Relaxed structures from a DFT study of interstitial Al in HfSiO4 (I41/amd)

They can include metastable forms and reference structures, such as a clean host or a free molecule. Learned potentials proposed many of the starting structures, and made any amorphous part.

A periodic cell (AlHf42O168Si42, atomic moments summing to 0.7 μB), relaxed in r2SCAN:
253
Lattice="-13.1625 0 5.9708 -6.5812 -13.1625 0 3.2906 3.2906 14.927" pbc="T T T"
O -4.495 -8.219 0.323
Si -3.272 -4.962 0.746
O -6.476 -12.904 0.998
O -6.512 -10.305 1.125
Al -8.116 -12.923 1.528
O -9.982 -12.778 1.786
O -3.264 -6.153 1.841
O -3.248 -3.727 1.817
Si -6.567 -4.945 2.235
Hf -3.434 -1.765 2.312
O -5.334 -8.104 2.639
O -7.844 -8.006 2.621
O -1.257 -1.34 2.641
O -5.407 -1.68 2.668
O -8.026 -11.692 2.804
Si -6.678 -10.64 2.776
O -11.953 -11.539 3.343
O -7.79 -4.952 3.303
O -5.342 -4.944 3.308
Si -6.605 -8.486 3.689
Hf -9.855 -4.937 3.728
Hf -9.915 -11.474 3.794
Hf -3.282 -4.99 3.761
Si -6.62 -1.68 3.762
O -9.817 -2.866 4.13
O -3.344 -0.439 4.14
O -9.815 -9.421 4.151
O -9.909 -6.988 4.166
O -3.261 -7.015 4.175
O -3.284 -2.87 4.153
O -13.157 -9.466 4.814
O -6.613 -7.088 4.776
O -13.161 -7.034 4.819
O -6.586 -2.903 4.815
O -6.576 -0.449 4.818
O 0.052 -0.394 4.849
O -6.357 -9.376 5.111
Hf -13.163 -11.535 5.248
Si -9.86 -8.205 5.24
Hf -6.58 -5.057 5.197
Hf -13.147 -4.99 5.221
Si -9.77 -1.655 5.202
Si -3.284 -1.639 5.238
Hf -6.441 -11.459 5.39
O -17.62 -11.527 5.627
O -8.647 -11.519 5.579
O -4.495 -4.965 5.644
O -8.65 -4.948 5.635
O -2.068 -4.937 5.649
O -15.217 -11.523 5.659
O -11.078 -11.505 5.665
O -11.086 -4.908 5.651
O -15.224 -8.235 6.307
O -11.09 -8.245 6.306
O -8.659 -8.211 6.332
O -10.98 -1.701 6.283
O -4.492 -1.657 6.316
O -8.593 -1.642 6.309
O -2.065 -1.638 6.305
O -4.442 -8.163 6.39
Hf -12.951 -1.735 6.587
Si -16.435 -11.527 6.742
Si -9.824 -11.521 6.713
Hf -13.162 -8.249 6.732
Hf -6.553 -8.205 6.747
Si -9.859 -4.933 6.72
Si -3.284 -4.941 6.734
Hf -6.548 -1.674 6.729
O -13.158 -10.314 7.138
O -13.145 -6.164 7.132
O -6.567 -6.137 7.131
O -13.204 -3.73 7.142
O -6.566 -3.714 7.147
O -6.564 0.416 7.139
O -0.038 0.383 7.239
O -6.59 -10.296 7.28
O -16.455 -10.307 7.811
O -9.822 -10.312 7.803
O -9.874 -6.148 7.8
O -3.26 -6.141 7.834
O -9.844 -3.718 7.804
O -3.289 -3.716 7.803
O -9.86 0.407 7.8
O -3.251 0.424 7.796
Si -13.16 -11.53 8.22
Hf -16.478 -8.233 8.221
Hf -9.866 -8.233 8.203
Hf -3.286 -8.218 8.245
Si -13.164 -4.952 8.215
Si -6.569 -4.926 8.215
Hf -9.834 -1.646 8.238
Hf -3.272 -1.648 8.225
Si 0 1.616 8.287
O -14.374 -8.225 8.63
O -11.942 -8.231 8.624
O -11.949 -1.686 8.598
O -1.212 -1.675 8.647
O -7.778 -1.649 8.64
O -5.342 -1.647 8.638
O -7.813 -8.202 8.665
O -5.352 -8.207 8.665
O -14.372 -11.523 9.299
O -11.931 -11.525 9.288
O -14.378 -4.954 9.295
O -11.944 -4.926 9.287
O -7.786 -4.945 9.299
O -5.358 -4.942 9.304
O 1.232 1.609 9.342
O -18.522 -11.474 9.351
O -1.208 1.615 9.37
Hf -16.489 -11.515 9.722
Si -13.159 -8.219 9.706
Si -6.584 -8.229 9.71
Hf -9.866 -4.941 9.7
Hf -3.279 -4.943 9.72
Si 0.01 -1.652 9.719
Si -13.152 -1.552 9.689
Si -6.559 -1.645 9.714
Hf -3.28 1.64 9.711
O -9.883 -9.452 10.118
O -16.463 -9.442 10.142
O -9.895 -7.008 10.116
O -9.858 -2.866 10.124
O -3.279 -2.87 10.132
O -9.868 -0.439 10.122
O -3.278 -0.433 10.125
O -3.308 -7.017 10.162
O -13.233 -2.827 10.71
O -13.142 -9.434 10.787
O -6.577 -9.448 10.795
O -13.15 -6.996 10.783
O -6.58 -7.019 10.804
O -6.567 -2.865 10.789
O -6.558 -0.434 10.795
O 0.007 -0.442 10.818
Hf -13.137 -11.51 11.186
Si -16.443 -8.232 11.227
Si -9.89 -8.229 11.183
Hf -13.158 -4.912 11.186
Hf -6.569 -4.931 11.197
Si -9.867 -1.65 11.206
Si -3.276 -1.649 11.206
Hf 0.016 1.627 11.223
Si -3.31 -8.233 11.252
O -15.153 -11.516 11.649
O -8.646 -4.952 11.616
O -11.083 -4.921 11.603
O -4.501 -4.942 11.618
O -2.066 -4.943 11.617
O -4.482 1.644 11.612
O -2.048 1.633 11.65
O -17.549 -11.528 11.651
O -15.205 -8.236 12.283
O -11.088 -8.227 12.284
O -8.667 -8.23 12.251
O -11.083 -1.656 12.286
O -4.494 -1.65 12.283
O -8.647 -1.647 12.278
O -2.06 -1.639 12.288
O -4.521 -8.236 12.36
Hf -6.612 -8.23 12.627
Hf -13.167 -8.217 12.687
Si -3.284 -4.953 12.699
Si -9.87 -4.935 12.687
Hf 0.016 -1.651 12.704
Hf -13.159 -1.627 12.686
Hf -6.572 -1.642 12.692
Si -9.773 1.647 12.73
Si -3.278 1.642 12.701
O -13.125 -10.289 13.105
O -6.591 -10.275 13.121
O -6.551 -6.189 13.133
O -13.152 -6.142 13.103
O -13.154 -3.709 13.082
O -6.574 -3.735 13.09
O -6.544 0.428 13.108
O 0.091 0.448 13.168
O -16.405 -10.299 13.81
O -9.86 -10.3 13.779
O -9.88 -6.156 13.764
O -3.29 -6.165 13.775
O -9.868 -3.723 13.768
O -3.282 -3.723 13.763
O -9.823 0.423 13.797
O -3.291 0.431 13.786
Hf -9.907 -8.222 14.17
Si -13.154 -4.921 14.176
Si -6.579 -4.941 14.18
Hf -9.866 -1.653 14.191
Hf -3.281 -1.652 14.186
Si -6.561 1.653 14.172
Si 0.026 1.689 14.213
Hf -3.198 -8.242 14.262
O -7.807 -8.19 14.526
O -14.377 -8.216 14.608
O -11.946 -8.223 14.606
O -11.935 -1.654 14.614
O -5.359 -1.651 14.594
O -7.79 -1.641 14.583
O -1.196 -1.639 14.598
O -5.309 -8.419 14.929
O -7.806 -4.915 15.242
O -14.366 -4.922 15.264
O -11.938 -4.924 15.258
O -5.368 -4.95 15.256
O -1.196 1.599 15.286
O -7.774 1.655 15.251
O -5.351 1.658 15.261
O 1.252 1.881 15.315
Si -13.165 -8.221 15.684
Si -6.73 -8.152 15.697
Hf -9.862 -4.938 15.682
Hf -3.278 -4.916 15.679
Si -6.581 -1.63 15.666
Hf -9.855 1.636 15.679
Hf -3.307 1.633 15.669
O -3.263 -2.826 16.04
O -16.469 -9.453 16.141
O -9.84 -9.451 16.093
O -9.863 -7.022 16.09
O -9.862 -2.871 16.088
O -9.861 -0.444 16.095
O -3.281 -0.417 16.098
O -6.567 -0.415 16.741
O -13.162 -9.439 16.757
O -13.154 -7.006 16.76
O -6.766 -6.971 16.77
O -13.151 -2.865 16.772
O -6.614 -2.835 16.75
Si -9.873 -8.234 17.176
Hf -13.153 -4.935 17.171
Hf -6.562 -4.878 17.164
Si -9.859 -1.66 17.171
Hf -6.572 1.646 17.15
O -8.63 1.584 17.541
O -11.085 -4.95 17.583
O -8.656 -4.931 17.583
O -11.075 1.612 17.581
O -4.513 1.649 17.578
O -15.226 -8.215 18.266
O -11.087 -8.24 18.25
O -11.074 -1.668 18.254
O -8.645 -1.659 18.254
Si -9.838 1.607 18.616
Hf -13.151 -8.223 18.666
Si -9.866 -4.958 18.662
O -13.146 -6.154 19.074
O -13.147 -3.719 19.077
O -6.546 2.858 19.069
O -9.838 0.392 19.71
O -9.779 2.828 19.653
Si -13.146 -4.939 20.155
O -11.927 -1.667 20.57

A periodic cell (AlHf42O168Si42, charge +2, atomic moments summing to 0.6 μB), relaxed in r2SCAN:
253
Lattice="-13.1625 0 5.9708 -6.5812 -13.1625 0 3.2906 3.2906 14.927" pbc="T T T"
O -4.505 -8.206 0.329
Si -3.284 -4.961 0.745
O -6.467 -12.857 1.032
O -6.444 -10.276 1.053
Al -8.091 -12.884 1.611
O -9.925 -12.737 1.837
O -3.291 -6.158 1.839
O -3.259 -3.727 1.819
Si -6.576 -4.927 2.239
Hf -3.435 -1.766 2.305
Si -6.554 -10.713 2.594
O -7.829 -8.171 2.64
O -5.362 -8.198 2.657
O -5.406 -1.66 2.668
O -1.259 -1.307 2.658
O -7.91 -11.628 2.966
O -11.971 -11.53 3.336
O -7.791 -4.944 3.316
O -5.353 -4.928 3.314
O -5.391 -11.469 3.429
Si -6.604 -8.298 3.726
Hf -9.867 -4.927 3.727
Hf -9.965 -11.468 3.797
Hf -3.29 -4.984 3.76
Si -6.623 -1.652 3.754
O -9.894 -6.997 4.146
O -9.825 -2.861 4.13
O -3.284 -2.86 4.147
O -3.344 -0.423 4.149
O -9.846 -9.43 4.161
O -3.293 -7.026 4.156
O -13.166 -9.458 4.811
O -13.174 -7.028 4.815
O -6.587 -7.048 4.801
O -6.589 -2.875 4.815
O -6.582 -0.43 4.818
O 0.043 -0.386 4.842
O -6.628 -9.454 4.917
Si -9.876 -8.203 5.235
Hf -13.16 -4.98 5.217
Hf -6.586 -4.966 5.219
Si -9.781 -1.645 5.199
Si -3.287 -1.634 5.237
Hf -13.187 -11.522 5.251
Hf -6.497 -11.536 5.389
O -17.632 -11.538 5.612
O -8.634 -11.525 5.591
O -4.507 -4.95 5.639
O -11.094 -4.913 5.643
O -8.659 -4.94 5.633
O -2.08 -4.941 5.639
O -15.229 -11.519 5.659
O -11.074 -11.496 5.652
O -15.241 -8.237 6.31
O -11.099 -8.229 6.303
O -8.669 -8.197 6.319
O -4.516 -8.24 6.321
O -10.993 -1.684 6.283
O -4.497 -1.655 6.314
O -8.603 -1.634 6.307
O -2.064 -1.625 6.301
Hf -12.965 -1.723 6.594
Si -16.451 -11.531 6.732
Si -9.834 -11.514 6.716
Hf -13.17 -8.236 6.724
Hf -6.593 -8.208 6.727
Si -9.871 -4.93 6.718
Si -3.293 -4.94 6.726
Hf -6.556 -1.655 6.736
O -13.163 -10.305 7.135
O -13.159 -6.154 7.127
O -6.586 -6.148 7.126
O -13.211 -3.714 7.144
O -6.577 -3.721 7.13
O -6.563 0.427 7.136
O -6.571 -10.313 7.191
O 0.014 0.427 7.182
O -16.487 -10.313 7.81
O -9.83 -10.3 7.791
O -3.295 -6.153 7.81
O -9.883 -6.146 7.797
O -9.859 -3.713 7.798
O -3.289 -3.717 7.797
O -9.878 0.418 7.812
O -3.259 0.43 7.789
Si -13.155 -11.52 8.216
Hf -16.457 -8.235 8.213
Hf -9.888 -8.22 8.205
Hf -3.302 -8.223 8.232
Si -13.173 -4.944 8.211
Si -6.584 -4.932 8.21
Hf -9.839 -1.652 8.232
Hf -3.281 -1.648 8.224
Si 0.008 1.639 8.273
O -14.389 -8.228 8.625
O -11.959 -8.229 8.621
O -7.813 -8.222 8.625
O -5.376 -8.223 8.627
O -11.956 -1.68 8.6
O -7.786 -1.641 8.637
O -5.352 -1.643 8.633
O -1.208 -1.641 8.629
O -14.376 -11.52 9.291
O -11.936 -11.515 9.291
O -14.39 -4.949 9.29
O -11.955 -4.923 9.287
O -7.8 -4.937 9.291
O -5.37 -4.936 9.292
O -1.212 1.634 9.332
O 1.229 1.636 9.327
Hf -16.437 -11.521 9.722
Si -13.173 -8.222 9.704
Si -6.595 -8.226 9.691
Hf -9.875 -4.936 9.697
Hf -3.294 -4.937 9.707
Si -13.152 -1.563 9.692
Si -6.567 -1.64 9.713
Si 0.005 -1.64 9.716
Hf -3.287 1.645 9.708
O -16.463 -9.455 10.129
O -9.891 -9.445 10.11
O -9.9 -7.008 10.108
O -3.334 -7.015 10.146
O -9.865 -2.859 10.117
O -3.281 -2.858 10.12
O -9.887 -0.43 10.127
O -3.281 -0.424 10.119
O -13.24 -2.82 10.721
O -13.17 -9.437 10.783
O -6.593 -9.442 10.778
O -13.173 -7 10.78
O -6.597 -7.016 10.781
O -6.577 -2.859 10.788
O -6.571 -0.425 10.79
O 0.002 -0.427 10.811
Hf -13.144 -11.511 11.196
Si -16.466 -8.241 11.211
Si -9.909 -8.226 11.181
Si -3.334 -8.229 11.233
Hf -13.167 -4.925 11.18
Hf -6.581 -4.922 11.187
Si -9.873 -1.65 11.206
Si -3.283 -1.641 11.199
Hf 0.014 1.637 11.222
O -15.213 -11.518 11.614
O -11.093 -4.921 11.6
O -8.655 -4.95 11.611
O -4.515 -4.927 11.602
O -2.079 -4.933 11.603
O -2.054 1.647 11.633
O 2.08 1.622 11.608
O -4.491 1.652 11.61
O -17.634 -11.523 11.673
O -8.684 -8.226 12.25
O -15.248 -8.23 12.285
O -11.109 -8.226 12.279
O -11.096 -1.657 12.278
O -8.656 -1.645 12.28
O -4.5 -1.639 12.279
O -2.068 -1.627 12.285
O -4.537 -8.239 12.356
Hf -6.639 -8.221 12.603
Hf -13.188 -8.217 12.685
Si -9.878 -4.934 12.683
Si -3.298 -4.941 12.677
Hf -13.161 -1.66 12.702
Hf -6.579 -1.644 12.689
Hf 0.008 -1.644 12.704
Si -9.816 1.645 12.723
Si -3.281 1.654 12.693
O -13.154 -10.293 13.097
O -6.58 -10.259 13.121
O -6.555 -6.192 13.13
O -13.166 -6.145 13.093
O -13.166 -3.715 13.08
O -6.582 -3.736 13.092
O -6.567 0.433 13.1
O 0.078 0.462 13.168
O -16.425 -10.3 13.796
O -9.861 -10.292 13.775
O -9.886 -6.155 13.762
O -3.307 -6.154 13.754
O -9.877 -3.722 13.766
O -3.294 -3.716 13.758
O -9.842 0.424 13.789
O -3.288 0.443 13.779
Hf -3.206 -8.255 14.204
Hf -9.919 -8.216 14.167
Si -13.168 -4.931 14.173
Si -6.587 -4.944 14.178
Hf -9.867 -1.654 14.191
Hf -3.29 -1.632 14.176
Si -6.575 1.653 14.171
Si 0.031 1.705 14.216
O -7.795 -8.199 14.532
O -14.396 -8.217 14.6
O -11.96 -8.223 14.599
O -11.944 -1.642 14.604
O -7.793 -1.645 14.588
O -5.36 -1.643 14.59
O -1.212 -1.638 14.601
O -5.265 -8.393 14.992
O -5.376 -4.952 15.264
O -14.383 -4.927 15.254
O -11.952 -4.926 15.254
O -7.808 -4.926 15.252
O -1.193 1.632 15.293
O -7.786 1.654 15.252
O -5.358 1.659 15.253
O 1.25 1.883 15.331
Hf -3.288 -4.877 15.622
Si -13.181 -8.219 15.676
Si -6.715 -8.142 15.694
Hf -9.884 -4.931 15.671
Si -6.579 -1.632 15.666
Hf -9.854 1.639 15.679
Hf -3.314 1.648 15.663
O -16.489 -9.446 16.123
O -9.851 -9.441 16.089
O -9.872 -7.015 16.084
O -9.87 -2.868 16.086
O -3.282 -2.838 16.07
O -9.87 -0.439 16.092
O -3.286 -0.412 16.093
O -6.588 -2.846 16.748
O -6.573 -0.42 16.745
O -13.173 -9.436 16.752
O -13.17 -7.003 16.754
O -6.746 -6.978 16.79
O -13.163 -2.854 16.765
Hf -6.578 1.651 17.146
Si -9.894 -8.226 17.168
Hf -13.169 -4.929 17.164
Hf -6.605 -4.886 17.166
Si -9.868 -1.655 17.168
O -8.637 1.6 17.548
O -11.096 -4.947 17.576
O -8.666 -4.931 17.584
O -4.517 1.656 17.573
O -8.651 -1.661 18.248
O -15.25 -8.222 18.252
O -11.101 -8.228 18.25
O -11.082 -1.657 18.253
Hf -13.165 -8.218 18.649
Si -9.849 1.611 18.617
Si -9.884 -4.951 18.658
O -13.165 -6.151 19.072
O -13.158 -3.713 19.073
O -6.551 2.865 19.061
O -9.845 0.402 19.716
O -9.8 2.83 19.669
Si -13.16 -4.933 20.148
O -11.939 -1.663 20.571

A periodic cell (AlHf16O64Si16, charge +3), relaxed in HSE06:
97
Lattice="6.5812 -6.5812 5.9708 6.5812 6.5812 5.9708 -6.5812 -6.5812 5.9708" pbc="T T T"
Al 1.643 0.157 1.497
O -1.181 -1.7 2.632
O 1.262 -1.354 2.614
Si 0.021 -1.578 3.721
Hf 3.369 1.668 3.768
O 3.347 -0.447 4.141
O 3.308 -2.872 4.175
O 0.101 -2.826 4.748
O -0.018 -0.383 4.811
Hf 0.026 -4.922 5.2
Si 3.303 -1.635 5.25
O -2.095 -4.875 5.547
O 4.477 -4.957 5.643
O 2.066 1.635 5.562
O 4.505 1.672 5.637
O 2.071 -4.945 5.661
O -4.614 -5.15 6.054
O 2.082 -1.632 6.308
O 4.511 -1.641 6.321
Hf 6.389 4.787 6.628
Si -3.148 -4.86 6.727
Si 3.277 -4.933 6.745
Hf 0.005 -1.644 6.719
Hf 6.578 -1.634 6.735
Si 3.259 1.649 6.677
O -0.044 -6.144 7.119
O -0.011 -3.724 7.109
O 6.421 -3.717 7.108
O 6.585 0.425 7.122
O 6.649 2.843 7.13
O 6.454 -6.18 7.161
O -3.167 -6.18 7.777
O 3.33 -6.144 7.819
O -3.134 -3.717 7.831
O 3.297 -3.724 7.83
O 3.269 0.444 7.764
O 3.257 2.86 7.761
Hf 3.275 -8.214 8.231
Si 0.009 -4.933 8.194
Si 6.435 -4.859 8.212
Hf 3.281 -1.645 8.219
Si 6.61 1.62 8.202
Hf -3.103 -8.376 8.312
O 1.244 -8.202 8.626
O 7.777 -1.679 8.62
O -1.225 -1.641 8.618
O 1.205 -1.633 8.63
O -1.143 -8.264 8.65
O 5.347 -1.657 8.653
O 7.9 -5.149 8.885
O 5.384 1.661 9.247
O -1.191 -4.957 9.296
O 1.215 -4.944 9.277
O 7.802 1.618 9.296
O 5.382 -4.875 9.391
Hf 3.345 1.652 9.59
Si 0.073 -8.237 9.729
Hf 3.26 -4.922 9.738
Si 6.572 -1.659 9.712
Si -0.017 -1.635 9.688
Hf 9.855 1.602 9.732
O 3.247 -9.469 10.127
O 3.309 -7.023 10.123
O 9.815 -2.871 10.117
O 3.305 -0.383 10.127
O 9.847 -0.445 10.119
O 3.187 -2.826 10.19
O 0.053 -9.452 10.792
O 0.021 -7.026 10.79
O -0.023 -2.872 10.763
O 6.62 -2.888 10.782
O -0.061 -0.447 10.798
O 6.558 -0.442 10.787
Hf -0.083 -11.494 11.171
Si 3.296 -8.241 11.198
Hf 0.013 -4.98 11.176
Si 9.795 -1.656 11.181
Si 3.265 -1.578 11.217
Hf 6.522 -4.93 11.32
O 2.065 -4.963 11.613
O 4.483 -4.921 11.662
O 2.09 -8.26 12.289
O 4.521 -8.239 12.255
O 4.467 -1.7 12.306
O 11.01 -1.682 12.259
O 8.624 -1.621 12.283
O 2.025 -1.354 12.324
Si 3.257 -4.961 12.707
Hf 6.593 -1.633 12.68
O 6.599 -6.137 13.146
O 6.611 -3.721 13.148
O 3.282 -6.156 13.787
O 3.218 -3.738 13.779
Hf 3.29 -8.216 14.173
Si 6.609 -4.932 14.232
O 5.362 -4.909 15.272
O 7.802 -4.946 15.347

A periodic cell (AlHf16O64Si16, charge +2, net moment 1 μB), relaxed in HSE06:
97
Lattice="6.5812 -6.5812 5.9708 6.5812 6.5812 5.9708 -6.5812 -6.5812 5.9708" pbc="T T T"
O 1.211 -1.708 2.631
O -1.243 -1.312 2.653
Si 0.016 -1.578 3.716
Hf 3.302 1.644 3.756
O 3.287 -0.453 4.144
O 3.345 -2.902 4.158
O -0.071 -2.84 4.735
O 0.049 -0.404 4.837
Hf -0.01 -4.964 5.183
Si 3.303 -1.669 5.215
O -4.442 -4.955 5.631
O 2.111 -4.919 5.556
O 4.526 1.608 5.632
O -2.05 -4.95 5.667
O 2.115 1.643 5.71
O 4.629 -5.118 6.045
O 2.081 -1.66 6.273
O 4.508 -1.676 6.303
Hf 6.772 4.849 6.583
Si -3.267 -4.945 6.747
Si 3.178 -4.876 6.727
Hf 0.01 -1.681 6.697
Hf 6.603 -1.617 6.685
Si 3.35 1.62 6.741
O 6.714 -6.29 7.008
O 6.743 -3.717 7.041
O 0.055 -6.158 7.112
O 0.026 -3.748 7.091
O 6.601 0.438 7.103
O 6.514 2.856 7.131
Al 5.094 -6.306 7.582
O -3.295 -6.157 7.817
O 3.256 -6.17 7.798
O -3.304 -3.732 7.827
O 3.139 -3.717 7.819
O 3.316 0.424 7.816
O 3.384 2.844 7.805
Hf -3.267 -8.222 8.217
Si -0.005 -4.948 8.186
Hf 3.306 -1.633 8.191
Si 6.571 1.633 8.192
Hf 3.171 -8.348 8.274
O 1.187 -8.258 8.643
O -1.22 -8.221 8.628
Si 6.621 -4.145 8.577
O -1.194 -1.694 8.594
O 1.242 -1.7 8.581
O 5.38 -1.604 8.607
O 7.839 -1.636 8.645
O 5.272 -5.06 8.934
O 7.799 1.648 9.241
O 1.2 -4.968 9.284
O -1.212 -4.95 9.266
O 5.38 1.606 9.291
O 7.779 -4.894 9.414
Si 0.032 -1.688 9.643
Hf 9.846 1.635 9.603
Si -0.034 -8.261 9.718
Hf 3.216 -4.911 9.745
Si 6.595 -1.732 9.702
Hf 3.32 1.608 9.737
O 3.309 -9.445 10.126
O 3.247 -7.014 10.116
O 3.393 -2.87 10.108
O 3.316 -0.448 10.115
O 9.9 -0.403 10.121
O 9.963 -2.84 10.183
O 0.033 -2.899 10.735
O 0.083 -0.479 10.699
O -0.018 -9.466 10.782
O 0 -7.032 10.774
O 6.616 -0.478 10.768
O 6.566 -2.88 10.895
Hf 0.103 -11.571 11.24
Si 3.298 -8.218 11.204
Hf -0.007 -4.971 11.177
Si 3.389 -1.656 11.177
Si 9.923 -1.594 11.221
Hf 6.661 -4.972 11.379
O 4.53 -4.956 11.549
O 2.089 -4.902 11.611
O 2.174 -1.715 12.244
O 2.091 -8.223 12.277
O 4.515 -8.221 12.265
O 8.709 -1.681 12.305
O 4.554 -1.615 12.287
O 11.137 -1.414 12.334
Si 3.333 -4.937 12.656
Hf 6.592 -1.645 12.695
O 6.58 -6.169 13.177
O 6.571 -3.75 13.189
O 3.324 -6.148 13.735
O 3.347 -3.733 13.742
Hf 3.315 -8.234 14.181
Si 6.573 -4.96 14.272
O 7.829 -4.938 15.285
O 5.37 -4.972 15.366

A periodic cell (AlHf16O64Si16, charge +1), relaxed in HSE06:
97
Lattice="6.5812 -6.5812 5.9708 6.5812 6.5812 5.9708 -6.5812 -6.5812 5.9708" pbc="T T T"
O -1.199 -1.653 2.624
O 1.214 -1.646 2.678
Si -0.01 -1.63 3.718
Hf 3.3 1.698 3.702
O 3.286 -2.827 4.218
O 3.297 -0.401 4.168
O -0.016 -2.837 4.804
O 0.018 -0.434 4.79
Hf 0.131 -4.815 5.195
Si 3.293 -1.604 5.266
O 2.107 -4.952 5.626
O -4.477 -4.898 5.58
O 4.536 -4.933 5.628
O 2.067 1.696 5.58
O 4.511 1.694 5.582
O -2.05 -5.176 5.689
O 2.066 -1.619 6.312
O 4.511 -1.609 6.321
Si 3.286 1.679 6.63
Si -3.349 -4.917 6.725
Si 3.331 -4.918 6.697
Hf 0.007 -1.628 6.727
Hf 6.586 -1.648 6.685
Hf 6.614 4.923 6.699
O 0.004 -6.195 7.062
O 6.611 -6.158 7.106
O 0.008 -3.75 7.093
O 6.619 -3.724 7.101
O 6.521 0.411 7.142
O 6.627 2.842 7.117
O -3.257 -3.682 7.738
O 3.268 0.475 7.696
O 3.266 2.898 7.715
O 3.316 -6.151 7.753
O -3.325 -6.146 7.777
O 3.295 -3.716 7.759
Hf 3.338 -8.207 8.178
Si -0.001 -4.982 8.16
Si 6.599 -4.937 8.172
Hf 3.285 -1.617 8.221
Si 6.569 1.636 8.198
Hf -3.32 -8.2 8.342
O 1.234 -8.283 8.618
O -1.193 -8.231 8.595
O 5.383 -1.739 8.61
O -1.196 -1.646 8.614
O 1.215 -1.632 8.604
O 7.824 -1.599 8.62
O -1.212 -4.966 9.23
O 1.218 -4.988 9.219
O 5.38 -4.932 9.237
O 7.807 -4.928 9.246
O 7.78 1.624 9.296
O 5.363 1.694 9.294
Hf 3.211 1.718 9.531
Hf 3.292 -4.998 9.648
Si 6.605 -1.721 9.647
Si 0.001 -8.252 9.693
Si 0.023 -1.659 9.695
Hf 9.906 1.653 9.672
O 3.306 -7.059 10.033
O 3.247 -2.856 10.002
O 3.393 -0.305 9.957
O 3.353 -9.454 10.116
O 9.882 -2.832 10.072
O 9.892 -0.416 10.08
O 6.339 -0.435 10.703
O -0.005 -9.462 10.759
O -0.024 -7.041 10.756
O 0.058 -2.882 10.758
O 6.645 -2.851 10.79
O 0.027 -0.452 10.775
Hf 6.56 -4.975 11.144
Si 9.904 -1.631 11.149
Al 4.6 -0.295 11.129
Hf 0.009 -11.537 11.179
Si 3.304 -8.216 11.17
Hf 0.028 -4.973 11.159
O 4.547 -5.125 11.548
O 2.034 -5.183 11.552
Si 3.185 -2.677 11.611
O 2.085 -8.21 12.234
O 4.518 -8.197 12.245
O 4.523 -1.671 12.19
O 8.67 -1.595 12.219
O 11.101 -1.646 12.239
O 2.102 -1.676 12.329
Si 3.287 -4.727 12.589
Hf 6.689 -1.744 12.756
O 6.607 -6.167 13.078
O 6.521 -3.756 13.09
O 3.294 -6.04 13.713
O 3.351 -3.705 13.962
Hf 3.318 -8.105 14.118
Si 6.547 -4.976 14.156
O 7.774 -4.92 15.205
O 5.385 -4.994 15.269

A periodic cell (AlHf16O64Si16, net moment 1 μB), relaxed in HSE06:
97
Lattice="6.5812 -6.5812 5.9708 6.5812 6.5812 5.9708 -6.5812 -6.5812 5.9708" pbc="T T T"
O 1.215 -1.705 2.624
O -1.248 -1.339 2.64
Si 0.012 -1.58 3.714
Hf 3.261 1.652 3.752
O 3.288 -0.451 4.131
O 3.329 -2.902 4.159
O -0.077 -2.857 4.715
O 0.052 -0.418 4.838
Hf -0.017 -5.038 5.16
Si 3.294 -1.661 5.207
O 2.089 -4.917 5.548
O -4.446 -4.933 5.644
O -2.057 -4.953 5.654
O 4.58 1.611 5.653
O 2.2 1.651 5.672
O 4.584 -5.142 5.995
O 4.504 -1.668 6.283
O 2.079 -1.641 6.265
Hf 6.789 4.834 6.565
Si -3.264 -4.939 6.748
Si 3.154 -4.883 6.725
Hf 0.004 -1.667 6.686
Hf 6.596 -1.646 6.734
Si 3.389 1.633 6.737
O 6.709 -6.333 6.969
O 0.059 -6.147 7.108
O 0.021 -3.741 7.084
O 6.665 -3.736 7.108
O 6.628 0.446 7.078
O 6.531 2.856 7.137
Al 5.071 -6.344 7.495
O -3.283 -6.166 7.794
O 3.205 -6.192 7.765
O -3.282 -3.725 7.821
O 3.12 -3.703 7.79
O 3.293 0.443 7.817
O 3.397 2.858 7.803
Hf -3.262 -8.223 8.219
Si 0.002 -4.932 8.182
Hf 3.327 -1.617 8.175
Si 6.575 1.618 8.182
Hf 3.174 -8.335 8.287
O -1.209 -1.724 8.605
O 1.248 -1.712 8.577
O 7.85 -1.55 8.626
O 5.348 -1.437 8.579
O 1.19 -8.258 8.674
O -1.233 -8.214 8.664
Si 6.499 -4.065 8.749
O 5.165 -5.117 8.772
O 7.798 1.632 9.235
O -1.206 -4.954 9.26
O 1.218 -4.968 9.273
O 5.37 1.603 9.268
O 7.808 -4.889 9.361
Si 0.032 -1.692 9.629
Hf 9.853 1.633 9.618
Si -0.038 -8.269 9.739
Hf 3.265 -4.913 9.73
Si 6.574 -1.919 9.66
Hf 3.306 1.608 9.733
O 3.304 -9.449 10.133
O 3.245 -7.021 10.116
O 3.429 -2.855 10.087
O 3.295 -0.435 10.132
O 9.894 -0.397 10.126
O 9.958 -2.831 10.195
O 0.047 -2.905 10.727
O 0.093 -0.482 10.68
O 6.564 -0.521 10.735
O -0.015 -9.474 10.803
O 0.01 -7.041 10.785
O 6.812 -2.812 11.078
Si 3.294 -8.221 11.208
Hf 0.015 -4.986 11.163
Si 3.41 -1.656 11.172
Si 9.923 -1.584 11.226
Hf 0.095 -11.557 11.285
Hf 6.721 -4.906 11.384
O 4.517 -4.942 11.532
O 2.094 -4.894 11.612
O 2.191 -1.735 12.234
O 2.086 -8.232 12.272
O 4.506 -8.222 12.265
O 4.561 -1.633 12.295
O 11.163 -1.395 12.313
O 8.753 -1.639 12.35
Si 3.346 -4.933 12.648
Hf 6.617 -1.639 12.71
O 6.514 -6.216 13.246
O 6.541 -3.738 13.275
O 3.337 -6.14 13.736
O 3.345 -3.734 13.749
Hf 3.289 -8.227 14.186
Si 6.556 -4.984 14.295
O 7.824 -4.945 15.306
O 5.361 -4.971 15.406
